Relaxed structures from a DFT study of Sr on Ga's site in GaN (P63mc)

They can include metastable forms, forms that only their symmetry keeps from distorting, and reference structures, such as a clean host or a free molecule. Many lattices were held, and may come from another functional.

A supercell with the defect (35 Ga, 36 N and 1 Sr atoms, charge -1), relaxed in r2SCAN:
72
Lattice="9.567 0 0 4.7835 8.2853 0 0 0 10.3854" pbc="T T T"
Sr 9.567 1.841 0.036
N 9.567 7.365 1.946
N 3.18 1.837 1.96
N 6.387 1.838 1.96
N 4.783 4.603 1.951
N 7.981 4.597 1.961
N 11.153 4.597 1.961
N 6.377 7.374 1.96
N 12.757 7.375 1.96
N 9.567 1.841 2.375
Ga 4.783 0.919 2.585
Ga 3.186 3.681 2.586
Ga 6.381 3.681 2.586
Ga 4.783 6.448 2.586
Ga 7.974 6.445 2.585
Ga 11.16 6.445 2.585
Ga 1.612 0.911 2.689
Ga 7.955 0.911 2.689
Ga 9.567 3.701 2.689
N 4.783 0.915 4.538
N 3.193 3.685 4.54
N 6.374 3.685 4.54
N 4.784 6.439 4.54
N 7.977 6.447 4.538
N 11.157 6.447 4.538
N 1.629 0.901 4.634
N 7.938 0.901 4.634
N 9.567 3.722 4.634
Ga 3.211 1.85 5.201
Ga 6.356 1.85 5.201
Ga 9.567 1.841 5.184
Ga 4.783 4.603 5.194
Ga 7.954 4.618 5.201
Ga 11.18 4.618 5.201
Ga 6.382 7.341 5.201
Ga 12.752 7.341 5.201
Ga 9.567 7.365 5.196
N 3.217 1.86 7.13
N 6.35 1.86 7.13
N 7.942 4.618 7.13
N 11.192 4.618 7.13
N 6.376 7.331 7.13
N 12.758 7.331 7.13
N 9.567 1.841 7.176
N 4.783 4.603 7.151
N 9.567 7.365 7.154
Ga 1.636 0.897 7.744
Ga 7.931 0.896 7.744
Ga 9.567 3.73 7.744
Ga 4.783 0.924 7.809
Ga 3.19 3.683 7.796
Ga 6.377 3.683 7.796
Ga 4.783 6.443 7.796
Ga 7.969 6.442 7.809
Ga 11.165 6.442 7.809
N 1.864 0.765 9.608
N 7.702 0.764 9.607
N 9.567 3.993 9.608
N 4.783 0.923 9.753
N 3.186 3.68 9.755
N 6.381 3.681 9.755
N 4.783 6.448 9.755
N 7.971 6.443 9.753
N 11.163 6.443 9.753
Ga 3.215 1.819 10.373
Ga 6.352 1.819 10.373
Ga 4.783 4.603 10.382
Ga 7.979 4.636 10.373
Ga 11.155 4.636 10.373
Ga 6.41 7.353 10.373
Ga 9.567 7.365 10.365
Ga 12.723 7.353 10.373

A supercell with the defect (95 Ga, 96 N and 1 Sr atoms, charge -1), relaxed in r2SCAN:
192
Lattice="12.756 0 0 6.378 11.047 0 0 0 15.5782" pbc="T T T"
Ga 6.378 1.849 0.011
Ga 4.782 4.602 0
Ga 7.976 4.602 0
Ga 6.379 7.369 0
Ga 9.561 7.361 0.012
Ga 15.952 7.361 0.011
N 3.188 1.838 1.96
N 6.377 1.845 1.969
N 9.567 1.837 1.96
N 4.781 4.602 1.961
N 7.974 4.601 1.961
N 11.164 4.603 1.961
N 14.347 4.603 1.96
N 6.377 7.367 1.961
N 9.563 7.363 1.969
N 12.755 7.362 1.957
N 15.948 7.362 1.969
N 7.974 10.128 1.961
N 11.159 10.127 1.957
N 14.351 10.127 1.957
N 17.536 10.128 1.96
N 12.755 1.841 2.347
Ga 4.782 0.921 2.599
Ga 7.972 0.921 2.6
Ga 3.182 3.678 2.596
Ga 6.378 3.684 2.599
Ga 9.573 3.678 2.597
Ga 4.785 6.443 2.598
Ga 7.97 6.443 2.598
Ga 11.161 6.443 2.6
Ga 14.35 6.443 2.6
Ga 6.377 9.214 2.596
Ga 9.566 9.206 2.6
Ga 12.755 9.205 2.589
Ga 15.945 9.206 2.6
Ga 1.612 0.91 2.673
Ga 11.142 0.91 2.673
Ga 12.756 3.703 2.673
N 12.757 9.206 4.549
N 1.632 0.901 4.625
N 4.789 0.921 4.558
N 7.969 0.921 4.558
N 11.126 0.9 4.625
N 3.189 3.682 4.561
N 6.379 3.684 4.555
N 9.569 3.682 4.561
N 12.757 3.725 4.625
N 4.785 6.444 4.555
N 7.972 6.444 4.555
N 11.16 6.449 4.558
N 14.353 6.449 4.558
N 6.379 9.209 4.561
N 9.57 9.203 4.559
N 15.943 9.203 4.559
Ga 3.204 1.843 5.219
Ga 6.379 1.843 5.192
Ga 9.554 1.843 5.219
Ga 12.757 1.842 5.154
Ga 4.785 4.604 5.192
Ga 7.973 4.604 5.192
Ga 11.154 4.614 5.219
Ga 14.359 4.615 5.219
Ga 6.379 7.365 5.192
Ga 9.567 7.365 5.193
Ga 12.757 7.367 5.192
Ga 15.946 7.365 5.192
Ga 7.979 10.115 5.219
Ga 11.164 10.126 5.192
Ga 14.349 10.126 5.192
Ga 17.534 10.115 5.219
N 6.377 1.842 7.148
N 12.755 1.84 7.14
N 4.787 4.605 7.147
N 7.968 4.605 7.147
N 6.377 7.36 7.147
N 9.565 7.363 7.148
N 12.755 7.367 7.147
N 15.946 7.363 7.148
N 11.163 10.125 7.147
N 14.348 10.124 7.147
N 3.195 1.844 7.17
N 9.559 1.843 7.17
N 11.155 4.607 7.17
N 14.356 4.607 7.17
N 7.973 10.118 7.169
N 17.538 10.118 7.17
Ga 1.587 0.924 7.789
Ga 4.788 0.917 7.792
Ga 7.967 0.917 7.792
Ga 11.168 0.924 7.789
Ga 3.196 3.686 7.793
Ga 6.378 3.683 7.791
Ga 9.559 3.686 7.793
Ga 12.755 3.674 7.789
Ga 4.784 6.443 7.791
Ga 7.971 6.443 7.791
Ga 11.161 6.449 7.792
Ga 14.35 6.449 7.792
Ga 6.377 9.197 7.793
Ga 9.571 9.203 7.792
Ga 12.755 9.205 7.793
Ga 15.939 9.202 7.792
N 1.593 0.923 9.749
N 4.791 0.916 9.741
N 7.966 0.916 9.741
N 11.165 0.923 9.749
N 3.199 3.688 9.737
N 6.379 3.684 9.745
N 9.559 3.688 9.737
N 12.757 3.68 9.749
N 4.785 6.444 9.745
N 7.973 6.444 9.745
N 11.163 6.453 9.741
N 14.35 6.453 9.741
N 6.379 9.196 9.737
N 9.576 9.203 9.741
N 12.757 9.206 9.748
N 15.938 9.203 9.74
Ga 3.198 1.846 10.368
Ga 6.379 1.842 10.389
Ga 9.559 1.846 10.368
Ga 12.757 1.841 10.417
Ga 4.786 4.604 10.392
Ga 7.972 4.604 10.392
Ga 11.154 4.609 10.369
Ga 14.36 4.609 10.368
Ga 6.379 7.363 10.392
Ga 9.568 7.365 10.389
Ga 12.757 7.366 10.392
Ga 15.946 7.365 10.389
Ga 7.974 10.117 10.368
Ga 11.163 10.127 10.392
Ga 14.351 10.126 10.392
Ga 17.54 10.117 10.368
N 6.377 1.844 12.337
N 3.215 1.855 12.304
N 9.539 1.855 12.304
N 4.787 4.605 12.346
N 7.968 4.605 12.346
N 11.135 4.618 12.305
N 14.376 4.618 12.305
N 6.378 7.36 12.346
N 9.564 7.362 12.337
N 12.755 7.363 12.345
N 15.947 7.362 12.337
N 7.973 10.096 12.305
N 11.16 10.126 12.345
N 14.35 10.126 12.345
N 17.537 10.095 12.304
N 12.755 1.84 12.392
Ga 1.649 0.888 12.946
Ga 11.105 0.888 12.945
Ga 12.756 3.745 12.947
Ga 4.786 0.924 12.987
Ga 7.969 0.923 12.987
Ga 3.186 3.68 12.977
Ga 6.378 3.681 12.986
Ga 9.569 3.68 12.977
Ga 4.782 6.444 12.986
Ga 7.973 6.444 12.986
Ga 11.157 6.444 12.988
Ga 14.355 6.444 12.988
Ga 6.377 9.209 12.977
Ga 9.565 9.201 12.988
Ga 12.755 9.205 12.989
Ga 15.946 9.201 12.988
N 1.901 0.746 14.808
N 10.857 0.745 14.809
N 12.758 4.036 14.808
N 4.84 0.919 14.938
N 7.917 0.918 14.938
N 3.187 3.681 14.94
N 6.379 3.688 14.944
N 9.571 3.68 14.94
N 4.789 6.442 14.944
N 7.969 6.442 14.944
N 11.136 6.494 14.938
N 14.377 6.494 14.938
N 6.378 9.212 14.94
N 9.597 9.159 14.938
N 12.756 9.206 14.941
N 15.915 9.159 14.938
Ga 3.246 1.817 15.566
Ga 9.511 1.816 15.566
Sr 12.754 1.84 15.574
Ga 11.156 4.664 15.566
Ga 14.358 4.664 15.566
Ga 12.756 7.366 15.569
Ga 8.023 10.091 15.566
Ga 11.163 10.126 15.569
Ga 14.349 10.126 15.569
Ga 17.489 10.091 15.566

A supercell with the defect (35 Ga, 36 N and 1 Sr atoms, charge -1), relaxed in HSE06 with r2SCAN's correction to the forces for the k-mesh:
72
Lattice="9.5511 0 0 4.7755 8.2715 0 0 0 10.3603" pbc="T T T"
Sr 9.553 1.84 0.033
N 9.549 7.35 1.945
N 3.172 1.832 1.96
N 6.374 1.832 1.96
N 4.773 4.593 1.951
N 7.965 4.587 1.96
N 11.133 4.587 1.96
N 6.364 7.359 1.96
N 12.733 7.359 1.96
N 9.549 1.835 2.365
Ga 4.773 0.915 2.582
Ga 3.178 3.672 2.582
Ga 6.368 3.672 2.582
Ga 4.773 6.435 2.582
Ga 7.958 6.432 2.582
Ga 11.139 6.432 2.582
Ga 1.605 0.908 2.684
Ga 7.941 0.908 2.684
Ga 9.549 3.692 2.684
N 4.778 0.917 4.532
N 3.191 3.681 4.533
N 6.366 3.681 4.533
N 4.779 6.431 4.533
N 7.966 6.438 4.532
N 11.141 6.438 4.532
N 1.628 0.902 4.626
N 7.929 0.902 4.626
N 9.554 3.717 4.626
Ga 3.208 1.848 5.191
Ga 6.348 1.848 5.191
Ga 9.553 1.84 5.175
Ga 4.778 4.597 5.183
Ga 7.944 4.612 5.191
Ga 11.163 4.612 5.191
Ga 6.374 7.332 5.191
Ga 12.733 7.332 5.19
Ga 9.554 7.355 5.185
N 3.209 1.854 7.116
N 6.337 1.854 7.116
N 4.773 4.593 7.138
N 7.927 4.607 7.116
N 11.17 4.608 7.116
N 6.363 7.317 7.116
N 9.549 7.35 7.139
N 12.735 7.317 7.116
N 9.549 1.836 7.165
Ga 1.632 0.893 7.73
Ga 7.915 0.893 7.73
Ga 9.549 3.723 7.73
Ga 4.773 0.921 7.791
Ga 3.182 3.675 7.779
Ga 6.364 3.675 7.779
Ga 4.773 6.431 7.779
Ga 7.954 6.429 7.791
Ga 11.144 6.43 7.791
N 1.863 0.767 9.59
N 7.693 0.766 9.59
N 9.554 3.987 9.59
N 4.778 0.923 9.732
N 3.184 3.677 9.735
N 6.374 3.677 9.735
N 4.779 6.439 9.735
N 7.961 6.435 9.732
N 11.147 6.435 9.732
Ga 3.213 1.817 10.35
Ga 6.343 1.817 10.35
Ga 7.969 4.633 10.349
Ga 11.139 4.632 10.35
Ga 6.404 7.343 10.349
Ga 12.704 7.342 10.35
Ga 9.554 7.355 10.342
Ga 4.778 4.598 10.359

A supercell with the defect (35 Ga, 36 N and 1 Sr atoms, charge -1), relaxed in PBEsol with r2SCAN's correction to the forces for the k-mesh:
72
Lattice="9.5416 0 0 4.7708 8.2633 0 0 0 10.3637" pbc="T T T"
Sr 9.542 1.838 0.038
Ga 4.774 4.593 0
N 9.539 7.342 1.944
N 3.169 1.83 1.959
N 6.367 1.83 1.959
N 4.768 4.588 1.95
N 7.956 4.582 1.959
N 11.122 4.582 1.959
N 6.357 7.352 1.959
N 12.721 7.352 1.959
N 9.539 1.834 2.367
Ga 4.768 0.914 2.583
Ga 3.175 3.669 2.585
Ga 6.361 3.669 2.585
Ga 4.768 6.428 2.585
Ga 7.95 6.426 2.584
Ga 11.128 6.425 2.584
Ga 1.605 0.906 2.684
Ga 7.931 0.906 2.684
Ga 9.539 3.69 2.684
N 4.774 0.915 4.531
N 3.188 3.678 4.533
N 6.36 3.678 4.533
N 4.774 6.425 4.533
N 7.959 6.432 4.532
N 11.13 6.432 4.531
N 1.628 0.901 4.626
N 7.92 0.901 4.626
N 9.545 3.715 4.626
Ga 3.206 1.847 5.194
Ga 6.341 1.847 5.194
Ga 9.544 1.839 5.172
Ga 4.774 4.593 5.187
Ga 7.936 4.609 5.194
Ga 11.153 4.609 5.194
Ga 6.368 7.325 5.194
Ga 9.545 7.348 5.189
Ga 12.721 7.324 5.193
N 3.206 1.852 7.118
N 6.33 1.852 7.119
N 4.768 4.588 7.14
N 7.918 4.602 7.119
N 11.159 4.602 7.118
N 6.356 7.309 7.119
N 9.539 7.342 7.142
N 12.722 7.308 7.118
N 9.538 1.833 7.16
Ga 1.628 0.893 7.73
Ga 7.908 0.892 7.73
Ga 9.539 3.716 7.73
Ga 4.768 0.919 7.797
Ga 3.179 3.671 7.783
Ga 6.358 3.671 7.784
Ga 4.768 6.424 7.783
Ga 7.946 6.423 7.796
Ga 11.132 6.423 7.797
N 1.859 0.767 9.59
N 7.687 0.766 9.589
N 9.545 3.982 9.59
N 4.774 0.923 9.737
N 3.182 3.674 9.737
N 6.367 3.674 9.738
N 4.774 6.433 9.737
N 7.953 6.428 9.736
N 11.137 6.427 9.737
Ga 9.545 7.348 10.347
Ga 3.208 1.818 10.356
Ga 6.339 1.818 10.355
Ga 7.96 4.625 10.356
Ga 11.129 4.624 10.356
Ga 6.395 7.337 10.355
Ga 12.694 7.336 10.355
